Relaxed structures from a DFT study of interstitial Mg in InP (F-43m)

They can include metastable forms, forms that only their symmetry keeps from distorting, and reference structures, such as a clean host or a free molecule. Many lattices were held, and may come from another functional.

A supercell with the defect (32 In, 1 Mg and 32 P atoms, charge +2), relaxed in r2SCAN:
65
Lattice="0 11.8937 0 -11.8937 0 0 0 0 11.8937" pbc="T T T"
In -5.948 0 0.018
In -8.912 2.982 0.01
In -3.006 3.004 0.033
In -5.948 5.946 0.01
In -0.001 5.946 0.018
In -8.89 8.887 0.033
In -2.984 8.91 0.01
In -0.001 11.892 0.151
P -10.382 1.511 1.512
P -4.461 1.485 1.487
P -7.43 4.463 1.488
P -1.483 4.462 1.487
P -10.409 7.433 1.487
P -4.461 7.432 1.488
P -7.431 10.411 1.487
P -1.51 10.384 1.513
In -8.904 -0.001 2.974
In -2.991 -0.001 2.975
In -5.948 2.983 2.975
In -0.001 2.989 2.974
In -8.912 5.946 2.974
In -2.984 5.946 2.975
In -5.948 8.91 2.974
In -0.001 8.903 2.974
P -1.509 1.511 4.432
P -10.382 10.384 4.432
P -7.431 1.485 4.458
P -10.408 4.462 4.458
P -4.461 4.463 4.457
P -7.43 7.432 4.456
P -1.483 7.433 4.458
P -4.46 10.41 4.458
In -0.001 11.892 5.799
In -5.947 -0.001 5.931
In -8.89 3.004 5.917
In -2.983 2.981 5.939
In -5.948 5.946 5.938
In -0.001 5.946 5.931
In -8.912 8.91 5.938
In -3.006 8.887 5.916
P -10.422 1.471 7.449
P -4.486 1.511 7.409
P -7.431 4.462 7.435
P -1.509 4.489 7.409
P -10.382 7.408 7.408
P -4.461 7.433 7.436
P -7.406 10.384 7.408
P -1.47 10.423 7.449
Mg 0 -0.001 8.921
In -5.947 2.989 8.921
In -0.001 3.121 8.922
In -8.904 5.946 8.921
In -2.991 5.946 8.921
In -0.001 8.769 8.921
In -5.948 8.903 8.921
In -8.772 11.892 8.922
In -3.124 11.892 8.922
P -7.405 1.512 10.43
P -1.47 1.471 10.39
P -10.382 4.489 10.43
P -4.46 4.462 10.403
P -7.431 7.433 10.403
P -1.51 7.408 10.43
P -10.422 10.423 10.39
P -4.487 10.384 10.43

A supercell with the defect (108 In, 1 Mg and 108 P atoms, charge +2), relaxed in r2SCAN:
217
Lattice="0 17.8406 0 -17.8406 0 0 0 0 17.8406" pbc="T T T"
In -5.977 0.005 0.015
In -14.856 2.985 0.011
In -8.922 2.979 0.006
In -3.011 3.01 0.037
In -5.951 5.95 0.006
In -11.888 5.952 0.004
In -0.005 5.976 0.015
In -14.861 8.919 0.006
In -8.921 8.92 0.005
In -2.98 8.921 0.006
In -17.836 11.863 0.015
In -11.891 11.89 0.006
In -5.953 11.888 0.005
In -14.831 14.83 0.037
In -8.92 14.861 0.006
In -2.987 14.854 0.014
In -11.865 17.836 0.015
In -0.001 -0.001 0.161
P -16.328 1.512 1.524
P -10.4 1.491 1.496
P -4.46 1.476 1.487
P -13.375 4.466 1.492
P -7.433 4.461 1.488
P -1.477 4.46 1.486
P -16.349 7.44 1.496
P -10.406 7.435 1.49
P -4.462 7.432 1.488
P -13.379 10.407 1.488
P -7.435 10.405 1.49
P -1.492 10.399 1.496
P -16.365 13.38 1.487
P -10.408 13.379 1.488
P -4.467 13.374 1.494
P -7.441 16.349 1.496
P -1.514 16.327 1.525
P -13.381 16.364 1.486
In -8.921 0 2.983
In -2.989 0.005 3.004
In -11.888 2.978 2.978
In -5.95 2.979 2.977
In -0.005 2.988 3.003
In -2.98 5.95 2.977
In -14.863 5.952 2.978
In -8.92 5.95 2.977
In -11.89 8.921 2.977
In -5.95 8.919 2.977
In 0 8.92 2.983
In -14.861 11.89 2.977
In -8.921 11.89 2.977
In -2.978 11.888 2.98
In -17.836 14.852 3.004
In -11.891 14.861 2.977
In -5.953 14.863 2.98
In -14.852 17.836 3.003
P -13.371 1.491 4.467
P -7.433 1.489 4.46
P -1.489 1.489 4.468
P -16.349 4.469 4.467
P -10.406 4.463 4.461
P -4.462 4.461 4.46
P -13.377 7.435 4.461
P -7.435 7.434 4.461
P -1.489 7.433 4.46
P -16.352 10.407 4.46
P -10.406 10.406 4.461
P -4.463 10.405 4.462
P -13.379 13.379 4.459
P -7.435 13.377 4.462
P -1.491 13.371 4.468
P -4.47 16.349 4.468
P -16.352 16.352 4.467
P -10.407 16.351 4.46
In -11.884 0 5.946
In -5.957 0 5.948
In 0 0 5.947
In -14.861 2.98 5.945
In -8.92 2.979 5.946
In -2.979 2.98 5.948
In -11.89 5.951 5.947
In -5.95 5.951 5.946
In 0.001 5.956 5.947
In -14.862 8.92 5.947
In -8.92 8.92 5.947
In -2.978 8.92 5.947
In -11.89 11.89 5.946
In -5.95 11.89 5.948
In 0 11.884 5.948
In -14.861 14.861 5.948
In -8.921 14.862 5.947
In -2.98 14.861 5.946
P -16.352 1.489 7.426
P -10.407 1.489 7.433
P -4.469 1.491 7.427
P -13.379 4.462 7.434
P -7.435 4.463 7.432
P -1.491 4.47 7.426
P -16.351 7.434 7.434
P -10.406 7.435 7.432
P -4.463 7.435 7.432
P -13.377 10.406 7.432
P -7.434 10.406 7.433
P -1.489 10.407 7.434
P -16.349 13.372 7.427
P -10.406 13.377 7.432
P -4.462 13.379 7.435
P -13.371 16.35 7.426
P -7.433 16.351 7.434
P -1.488 16.352 7.427
In -14.851 0.006 8.89
In -8.92 0 8.911
In -17.835 2.989 8.891
In -11.89 2.98 8.916
In -5.952 2.978 8.915
In -14.86 5.951 8.916
In -8.92 5.951 8.916
In -2.977 5.952 8.915
In -11.89 8.92 8.917
In -5.95 8.921 8.917
In 0.001 8.92 8.911
In -14.862 11.889 8.915
In -8.919 11.89 8.917
In -2.979 11.89 8.917
In -11.888 14.863 8.915
In -5.95 14.861 8.917
In -0.005 14.852 8.891
In -2.988 17.836 8.891
P -13.38 1.477 10.407
P -7.44 1.492 10.398
P -1.511 1.513 10.369
P -16.363 4.46 10.407
P -10.407 4.462 10.405
P -4.465 4.466 10.402
P -13.379 7.433 10.405
P -7.435 7.435 10.404
P -1.491 7.441 10.398
P -16.349 10.401 10.398
P -10.405 10.406 10.404
P -4.462 10.408 10.406
P -13.375 13.376 10.402
P -7.433 13.379 10.406
P -1.476 13.381 10.407
P -16.327 16.329 10.369
P -10.4 16.35 10.398
P -4.459 16.364 10.407
In 0 0 11.734
In -11.864 0.006 11.879
In -14.831 3.01 11.857
In -8.919 2.98 11.887
In -2.985 2.985 11.882
In -17.835 5.976 11.879
In -11.89 5.951 11.887
In -5.952 5.952 11.889
In -14.861 8.922 11.887
In -8.92 8.921 11.889
In -2.979 8.919 11.888
In -11.888 11.889 11.889
In -5.951 11.89 11.888
In -0.004 11.865 11.879
In -3.01 14.83 11.857
In -14.856 14.856 11.883
In -8.922 14.861 11.888
In -5.976 17.836 11.879
P -16.37 1.47 13.397
P -10.399 1.489 13.378
P -4.497 1.512 13.355
P -13.38 4.46 13.389
P -7.44 4.469 13.376
P -1.512 4.498 13.354
P -16.352 7.441 13.378
P -10.407 7.433 13.377
P -4.469 7.44 13.376
P -13.371 10.4 13.376
P -7.433 10.407 13.378
P -1.488 10.4 13.378
P -16.328 13.343 13.355
P -10.4 13.372 13.376
P -4.46 13.38 13.391
P -13.342 16.329 13.355
P -7.441 16.352 13.378
P -1.47 16.371 13.397
In -14.707 0 14.868
In -8.92 0 14.867
In -3.134 -0.001 14.868
Mg -0.001 -0.001 14.868
In -11.864 2.989 14.861
In -5.976 2.989 14.872
In 0 3.133 14.867
In -14.852 5.976 14.861
In -8.92 5.956 14.867
In -2.988 5.976 14.872
In -11.884 8.92 14.867
In -5.956 8.92 14.867
In 0 8.92 14.867
In -14.852 11.865 14.872
In -8.921 11.884 14.867
In -2.989 11.864 14.862
In -0.001 14.706 14.868
In -11.865 14.852 14.872
In -5.977 14.852 14.862
P -1.47 1.47 16.337
P -4.46 4.46 16.344
P -13.381 13.381 16.344
P -16.371 16.371 16.337
P -13.342 1.513 16.379
P -7.441 1.489 16.356
P -16.328 4.498 16.379
P -10.4 4.469 16.358
P -13.371 7.441 16.358
P -7.433 7.433 16.356
P -1.489 7.441 16.356
P -16.352 10.4 16.356
P -10.408 10.407 16.356
P -4.47 10.4 16.359
P -1.514 13.342 16.381
P -7.441 13.371 16.359
P -4.499 16.327 16.381
P -10.4 16.352 16.356

A supercell with the defect (32 In, 1 Mg and 32 P atoms, charge +2), relaxed in HSE06 with r2SCAN's correction to the forces for the k-mesh:
65
Lattice="0 11.8446 0 -11.8446 0 0 0 0 11.8446" pbc="T T T"
In -5.923 0 0.015
In -8.877 2.968 0.009
In -2.998 2.997 0.037
In -5.923 5.922 0.009
In -0.001 5.922 0.015
In -8.847 8.846 0.038
In -2.972 8.873 0.01
In -0.001 11.842 0.146
P -10.341 1.503 1.505
P -4.443 1.479 1.481
P -7.4 4.444 1.481
P -1.475 4.445 1.482
P -10.367 7.403 1.482
P -4.443 7.401 1.482
P -1.503 10.342 1.506
P -7.4 10.37 1.481
In -8.87 -0.001 2.962
In -2.976 0 2.962
In -5.923 2.971 2.962
In -0.001 2.974 2.962
In -8.875 5.921 2.961
In -2.971 5.922 2.962
In -5.923 8.874 2.962
In -0.001 8.869 2.962
P -7.4 1.478 4.439
P -1.502 1.503 4.416
P -10.367 4.444 4.439
P -4.441 4.444 4.439
P -7.399 7.401 4.438
P -1.475 7.402 4.439
P -10.34 10.342 4.416
P -4.443 10.37 4.439
In -0.001 11.842 5.779
In -5.923 0 5.909
In -8.847 2.997 5.886
In -2.969 2.968 5.916
In -5.922 5.922 5.913
In -0.001 5.921 5.909
In -2.998 8.846 5.886
In -8.875 8.873 5.914
P -10.375 1.469 7.414
P -4.467 1.504 7.38
P -7.4 4.445 7.405
P -1.502 4.468 7.38
P -10.341 7.378 7.38
P -4.443 7.402 7.405
P -7.377 10.342 7.379
P -1.468 10.376 7.415
Mg 0 0 8.883
In -5.923 2.974 8.884
In -0.001 3.105 8.886
In -8.87 5.921 8.884
In -2.976 5.922 8.884
In -0.002 8.736 8.885
In -5.923 8.869 8.884
In -8.739 11.842 8.885
In -3.107 11.843 8.884
P -7.377 1.504 10.386
P -1.468 1.468 10.352
P -4.443 4.445 10.359
P -10.341 4.468 10.386
P -7.4 7.402 10.358
P -1.503 7.378 10.386
P -4.467 10.342 10.386
P -10.376 10.376 10.351

A supercell with the defect (32 In, 1 Mg and 32 P atoms, charge +2), relaxed in PBEsol with r2SCAN's correction to the forces for the k-mesh:
65
Lattice="0 11.8636 0 -11.8636 0 0 0 0 11.8636" pbc="T T T"
In -5.933 0 0.015
In -8.89 2.974 0.008
In -3.002 2.998 0.037
In -5.933 5.931 0.01
In -0.001 5.931 0.015
In -8.864 8.861 0.037
In -2.978 8.887 0.011
In -0.001 11.86 0.146
P -10.356 1.508 1.507
P -4.451 1.48 1.485
P -7.412 4.452 1.483
P -1.478 4.452 1.484
P -10.385 7.413 1.485
P -4.452 7.412 1.486
P -7.411 10.386 1.484
P -1.508 10.356 1.509
In -8.884 0 2.966
In -2.981 0 2.968
In -5.932 2.977 2.966
In 0 2.979 2.966
In -8.889 5.931 2.966
In -2.975 5.931 2.967
In -5.933 8.888 2.967
In -0.001 8.883 2.967
P -7.41 1.481 4.444
P -1.505 1.508 4.421
P -10.383 4.452 4.445
P -4.449 4.452 4.446
P -7.412 7.414 4.445
P -1.478 7.413 4.445
P -10.355 10.358 4.421
P -4.45 10.385 4.446
In -0.001 11.861 5.79
In -5.932 0 5.918
In -8.863 3 5.898
In -2.974 2.974 5.925
In -5.932 5.932 5.922
In 0 5.931 5.918
In -8.89 8.889 5.924
In -3.002 8.861 5.899
P -10.389 1.474 7.424
P -4.473 1.508 7.39
P -7.41 4.453 7.417
P -1.505 4.477 7.39
P -10.355 7.39 7.389
P -4.451 7.413 7.419
P -7.387 10.358 7.389
P -1.472 10.39 7.424
In -5.932 2.98 8.898
In -0.001 3.108 8.9
In -8.884 5.932 8.898
In -2.981 5.93 8.899
In -0.002 8.751 8.9
In -5.933 8.883 8.898
In -8.755 11.861 8.9
In -3.111 11.861 8.899
Mg 0 11.862 8.899
P -7.387 1.509 10.403
P -1.473 1.473 10.371
P -10.355 4.477 10.403
P -4.45 4.452 10.376
P -7.411 7.413 10.376
P -1.508 7.389 10.405
P -10.389 10.39 10.37
P -4.475 10.357 10.405
